Relaxed structures: Co2Pd3Ni2

Films of Co2Pd3Ni2 with (11-20) faces were cut to different thicknesses. Each has the bulk's composition, and bare surfaces. The in-plane lattice was held at the bulk's, and all atoms relaxed.

Co2Pd3Ni2 (R3m), spin-polarized, relaxed in r2SCAN:
{"group": "R3m", "cell": {"a": 2.638, "c": 44.478}, "sites": [["Co", "3a", 0, 0, 0.5694], ["Co", "3a", 0, 0, 0.719], ["Ni", "3a", 0, 0, 0.1395], ["Ni", "3a", 0, 0, 0.4293], ["Pd", "3a", 0, 0, 0.0045], ["Pd", "3a", 0, 0, 0.2838], ["Pd", "3a", 0, 0, 0.8545]]}

The (11-20) surface of Co2Pd3Ni2 (R3m), 3.9 Å film, spin-polarized, relaxed in PBEsol:
21
Lattice="14.7163 0 0 -0.4664 4.5135 0 0 0 15.6198" pbc="T T F"
Pd 2.152 0.932 6.445
Pd 14.261 2.328 6.446
Pd 6.059 2.857 6.461
Ni 10.47 0.331 6.704
Ni 8.374 1.582 6.684
Co 12.09 3.641 6.723
Co 3.826 4.121 6.711
Pd 14.632 0.093 7.81
Pd 6.336 0.6 7.81
Co 12.331 1.368 7.81
Co 4.082 1.892 7.81
Ni 10.227 2.607 7.81
Pd 1.77 3.168 7.81
Ni 8.092 3.82 7.81
Ni 10.47 0.331 8.916
Ni 8.374 1.582 8.935
Co 12.09 3.641 8.897
Co 3.826 4.121 8.909
Pd 2.152 0.932 9.175
Pd 14.261 2.328 9.174
Pd 6.059 2.857 9.159

The (11-20) surface of Co2Pd3Ni2 (R3m), 3.9 Å film, spin-polarized, relaxed in r2SCAN:
21
Lattice="14.9052 0.0088 0 -0.4696 4.5453 0 0 0 15.6198" pbc="T T F"
Pd 2.199 0.954 6.444
Pd 14.422 2.341 6.446
Pd 6.161 2.932 6.439
Ni 10.578 0.305 6.692
Ni 8.485 1.601 6.673
Co 12.246 3.649 6.718
Co 3.889 4.147 6.684
Pd 14.804 0.082 7.81
Pd 6.414 0.659 7.81
Co 12.469 1.336 7.81
Co 4.155 1.95 7.81
Ni 10.367 2.603 7.81
Pd 1.809 3.215 7.81
Ni 8.186 3.854 7.81
Ni 10.578 0.305 8.927
Ni 8.485 1.601 8.947
Co 12.246 3.649 8.902
Co 3.889 4.147 8.936
Pd 2.199 0.954 9.176
Pd 14.422 2.341 9.174
Pd 6.161 2.932 9.181

The (11-20) surface of Co2Pd3Ni2 (R3m), 5.2 Å film, spin-polarized, relaxed in PBEsol:
28
Lattice="14.7163 0 0 -0.4664 4.5135 0 0 0 16.9297" pbc="T T F"
Pd 2.163 0.896 6.384
Pd 14.243 2.368 6.388
Pd 6.037 2.833 6.428
Ni 10.49 0.355 6.817
Ni 8.373 1.572 6.818
Co 12.075 3.663 6.836
Co 3.837 4.111 6.8
Pd 14.618 0.123 7.723
Pd 1.795 3.143 7.727
Pd 6.326 0.572 7.76
Co 12.365 1.414 7.79
Co 4.048 1.853 7.781
Ni 10.228 2.624 7.777
Ni 8.1 3.81 7.752
Co 12.132 3.671 9.14
Co 3.815 4.109 9.149
Ni 10.461 0.368 9.153
Pd 2.028 0.887 9.202
Ni 8.333 1.553 9.178
Pd 14.385 2.38 9.207
Pd 6.092 2.829 9.17
Co 12.308 1.407 10.094
Co 4.07 1.854 10.129
Ni 10.257 2.612 10.113
Ni 8.14 3.828 10.111
Pd 14.477 0.111 10.541
Pd 6.27 0.576 10.501
Pd 1.93 3.153 10.545

The (11-20) surface of Co2Pd3Ni2 (R3m), 5.2 Å film, spin-polarized, relaxed in r2SCAN:
28
Lattice="14.9052 0.0088 0 -0.4696 4.5453 0 0 0 16.9297" pbc="T T F"
Pd 2.207 0.876 6.36
Pd 14.414 2.411 6.367
Pd 6.116 2.846 6.394
Ni 10.612 0.375 6.815
Ni 8.476 1.591 6.812
Co 12.25 3.675 6.841
Co 3.897 4.139 6.788
Pd 14.8 0.15 7.717
Pd 1.829 3.144 7.721
Ni 8.197 3.869 7.734
Pd 6.418 0.575 7.768
Co 12.523 1.423 7.763
Co 4.102 1.876 7.757
Ni 10.348 2.665 7.784
Ni 10.583 0.392 9.145
Pd 2.064 0.872 9.209
Ni 8.431 1.597 9.196
Pd 14.565 2.423 9.213
Pd 6.183 2.848 9.162
Co 12.288 3.695 9.167
Co 3.867 4.148 9.173
Co 12.485 1.402 10.088
Co 4.132 1.866 10.142
Ni 10.377 2.648 10.115
Ni 8.242 3.864 10.117
Pd 6.351 0.573 10.535
Pd 14.649 0.139 10.562
Pd 1.972 3.148 10.57

The (11-20) surface of Co2Pd3Ni2 (R3m), 6.5 Å film, spin-polarized, relaxed in PBEsol:
35
Lattice="14.7163 0 0 -0.4664 4.5135 0 0 0 18.2396" pbc="T T F"
Pd 2.179 0.933 6.397
Pd 14.203 2.301 6.405
Pd 6.069 2.872 6.437
Ni 10.473 0.341 6.819
Ni 8.394 1.609 6.792
Co 12.053 3.603 6.823
Co 3.85 4.136 6.793
Pd 14.613 0.068 7.688
Pd 6.338 0.615 7.729
Pd 1.785 3.171 7.687
Co 4.077 1.902 7.832
Ni 8.107 3.844 7.841
Co 12.317 1.339 7.874
Ni 10.231 2.612 7.863
Ni 10.461 0.329 9.12
Pd 2.083 0.935 9.12
Ni 8.36 1.598 9.12
Pd 14.343 2.31 9.12
Pd 6.077 2.863 9.12
Co 12.124 3.625 9.12
Co 3.806 4.122 9.12
Co 12.317 1.339 10.366
Co 4.077 1.902 10.407
Ni 10.231 2.612 10.377
Ni 8.107 3.844 10.399
Pd 6.338 0.615 10.511
Pd 14.613 0.068 10.552
Pd 1.785 3.171 10.553
Ni 10.473 0.341 11.421
Ni 8.394 1.609 11.448
Co 12.053 3.603 11.416
Co 3.85 4.136 11.447
Pd 2.179 0.933 11.842
Pd 14.203 2.301 11.835
Pd 6.069 2.872 11.802

The (11-20) surface of Co2Pd3Ni2 (R3m), 6.5 Å film, spin-polarized, relaxed in r2SCAN:
35
Lattice="14.9052 0.0088 0 -0.4696 4.5453 0 0 0 18.2396" pbc="T T F"
Pd 2.245 0.919 6.371
Pd 14.356 2.335 6.378
Pd 6.171 2.91 6.412
Ni 10.607 0.345 6.809
Ni 8.515 1.617 6.78
Co 12.205 3.631 6.818
Co 3.917 4.15 6.786
Pd 14.795 0.086 7.669
Pd 6.436 0.64 7.721
Pd 1.812 3.174 7.667
Co 4.128 1.913 7.828
Ni 8.211 3.886 7.834
Co 12.465 1.358 7.872
Ni 10.346 2.636 7.869
Ni 10.563 0.325 9.12
Pd 2.104 0.932 9.12
Ni 8.467 1.631 9.12
Pd 14.512 2.344 9.12
Pd 6.157 2.902 9.12
Co 12.28 3.665 9.12
Co 3.853 4.176 9.12
Co 12.465 1.358 10.367
Co 4.128 1.913 10.411
Ni 10.346 2.636 10.37
Ni 8.211 3.886 10.405
Pd 6.436 0.64 10.519
Pd 14.795 0.086 10.57
Pd 1.812 3.174 10.573
Ni 10.607 0.345 11.43
Co 12.205 3.631 11.422
Ni 8.515 1.617 11.459
Co 3.917 4.15 11.454
Pd 6.171 2.91 11.828
Pd 2.245 0.919 11.869
Pd 14.356 2.335 11.861
